Relaxed structures: Ge2SiC

In Ge2SiC, one Si atom in 7 was replaced by Al, P or Ga. All runs used one cell of 28 atoms, in which the atoms and the lattice relaxed.

Ge2SiC (R3m), relaxed in LDA (VASP):
{"group": "R3m", "cell": {"a": 3.531, "c": 17.874}, "sites": [["C", "3a", 0, 0, 0.9986], ["Ge", "3a", 0, 0, 0.3652], ["Ge", "3a", 0, 0, 0.8878], ["Si", "3a", 0, 0, 0.4984]]}

Al substituting for Si in Ge2SiC (R3m), 1 in 7, relaxed in LDA (VASP):
{"group": "R3", "cell": {"a": 9.263, "c": 18.148}, "sites": [["Al", "3a", 0, 0, 0.778], ["C", "3a", 0, 0, 0.2843], ["C", "9b", 0.048, 0.8084, 0.9533], ["C", "9b", 0.142, 0.4272, 0.2814], ["Ge", "3a", 0, 0, 0.1742], ["Ge", "3a", 0, 0, 0.6465], ["Ge", "9b", 0.0458, 0.8122, 0.8449], ["Ge", "9b", 0.0494, 0.8101, 0.3181], ["Ge", "9b", 0.1417, 0.4259, 0.1723], ["Ge", "9b", 0.1423, 0.4269, 0.6516], ["Si", "9b", 0.0495, 0.8074, 0.4505], ["Si", "9b", 0.1457, 0.4248, 0.7836]]}

P substituting for Si in Ge2SiC (R3m), 1 in 7, relaxed in LDA (VASP):
{"group": "R3", "cell": {"a": 9.355, "c": 17.796}, "sites": [["C", "3a", 0, 0, 0.2845], ["C", "9b", 0.047, 0.8113, 0.9505], ["C", "9b", 0.143, 0.4286, 0.286], ["Ge", "3a", 0, 0, 0.1734], ["Ge", "3a", 0, 0, 0.6497], ["Ge", "9b", 0.0468, 0.8095, 0.3172], ["Ge", "9b", 0.0471, 0.808, 0.8391], ["Ge", "9b", 0.1431, 0.4293, 0.6508], ["Ge", "9b", 0.1457, 0.4273, 0.1742], ["P", "3a", 0, 0, 0.7851], ["Si", "9b", 0.0515, 0.8136, 0.4505], ["Si", "9b", 0.1419, 0.4286, 0.7841]]}

Ga substituting for Si in Ge2SiC (R3m), 1 in 7, relaxed in LDA (VASP):
{"group": "R3", "cell": {"a": 9.28, "c": 18.052}, "sites": [["C", "3a", 0, 0, 0.2845], ["C", "9b", 0.0478, 0.8089, 0.9521], ["C", "9b", 0.1423, 0.4278, 0.2826], ["Ga", "3a", 0, 0, 0.7791], ["Ge", "3a", 0, 0, 0.1743], ["Ge", "3a", 0, 0, 0.6492], ["Ge", "9b", 0.0466, 0.8118, 0.8428], ["Ge", "9b", 0.0487, 0.8096, 0.3179], ["Ge", "9b", 0.1416, 0.4273, 0.1731], ["Ge", "9b", 0.1426, 0.4277, 0.6513], ["Si", "9b", 0.0479, 0.8075, 0.4506], ["Si", "9b", 0.1446, 0.4265, 0.7838]]}
